Relaxed structures: MnAg5

In MnAg5, every Mn atom was replaced by Ti, Co or Ni. Each began in the structure of MnAg5, and the atoms and the lattice relaxed within its symmetry.

TiAg5 (Cmmm), spin-polarized, relaxed in PBEsol:
{"group": "Cmmm", "cell": {"a": 4.114, "b": 12.201, "c": 3.978}, "sites": [["Ag", "2c", 0, 0.5, 0.5], ["Ag", "4i", 0, 0.3355, 0], ["Ag", "4j", 0, 0.1657, 0.5], ["Ti", "2a", 0, 0, 0]]}

CoAg5 (Cmmm), spin-polarized, not the ground state, relaxed in PBEsol:
{"group": "Cmmm", "cell": {"a": 4.025, "b": 11.782, "c": 3.987}, "sites": [["Ag", "2c", 0, 0.5, 0.5], ["Ag", "4i", 0, 0.3374, 0], ["Ag", "4j", 0, 0.1625, 0.5], ["Co", "2a", 0, 0, 0]]}

TiAg5 (Cmmm), held on the lattice of MnAg5, spin-polarized, relaxed in r2SCAN:
{"group": "Cmmm", "cell": {"a": 4.088, "b": 12.305, "c": 4.073}, "sites": [["Ag", "2c", 0, 0.5, 0.5], ["Ag", "4i", 0, 0.3343, 0], ["Ag", "4j", 0, 0.1665, 0.5], ["Ti", "2a", 0, 0, 0]]}

TiAg5 (Cmmm), held on the lattice of MnAg5, spin-polarized, relaxed in PBEsol:
{"group": "Cmmm", "cell": {"a": 4.035, "b": 12.05, "c": 4.035}, "sites": [["Ag", "2c", 0, 0.5, 0.5], ["Ag", "4i", 0, 0.3355, 0], ["Ag", "4j", 0, 0.1657, 0.5], ["Ti", "2a", 0, 0, 0]]}
